Ta2CdCl6 (C2/m)

Ta2CdCl6 was modelled from V2CdCl6 (C2/m) by replacing V by Ta.

Method
The DFT code relaxed the cell in rVV10, with the DFT code's soft PAW datasets, plane waves to 420 eV, Gaussian smearing of 0.1 eV. A copy was also relaxed with the hybrid HSE06+D3(BJ).

Computing times, on virtual CPUs of a shared AMD EPYC server
Method | k-points | One run
rVV10 | 8×8×4 | 58 s on 1 CPU
r2SCAN+D3(BJ) | 8×8×4 | 55 s on 1 CPU
HISS | 5×5×2 | 63 s on 2 CPUs
HSE06+D3(BJ) | 8×8×4 | 62 s on 8 CPUs
One run is the wall time to compute the 9-atom cell from scratch, at fixed geometry with those k-points, plus any analysis of its bands, orbitals and charges, which differs between methods.

An atom moved by 2.0 Å as the cell relaxed, so its bonds may not be those that it was built with. The cell's proportions changed by 43% as it relaxed. HSE06+D3(BJ): In tests on layered crystals, this functional made a layer's own lattice about 1% too small, and put the layers about 3% too close. HSE06+D3(BJ) tends to make a metal's bands too wide and its moments too large, so a GGA is often nearer to measurement. The density of states is a broadened average over interpolated bands, and can be 20% or more from the value at the Fermi level itself. The geometry comes from the rVV10 functional, which tends to make lattice constants too large, by up to about 3%.

Structure
The crystal is monoclinic (C2/m). Its primitive cell in extended XYZ format, in Å:
9
Lattice="0 -3.2196 0 -6.5777 1.6098 -0.9843 1.694 0 -9.9839" pbc="T T T"
Cl -4.198 -1.61 -7.712
Cl -0.685 0 -3.256
Cl -0.619 -1.61 -6.132
Cl -4.265 0 -4.837
Cl -3.397 -1.61 -2.099
Cl -1.487 0 -8.869
Ta -2.358 -1.61 -4.241
Ta -2.525 0 -6.727
Cd 0 0 0

Properties
Property | Method and value
Formation energy (eV/atom) | rVV10 gives −1.174, HSE06+D3(BJ) gives −1.110
Volume per atom (Å³) | rVV10 gives 24.09, HSE06+D3(BJ) gives 22.75
Bulk modulus (GPa) | rVV10 gives 25
Density of states at E_F (states/eV per atom) | rVV10 gives 0.33, HSE06+D3(BJ) gives 0.19

It has no band gap in rVV10, and the states at the Fermi level are mainly Ta d. It has none in HSE06+D3(BJ) either. With 11×11×5 k-points in place of 8×8×4, rVV10 gives a density of states at E_F of 0.29 states/eV per atom.

Stability
At 0 K, rVV10 finds no imaginary vibration at the zone centre.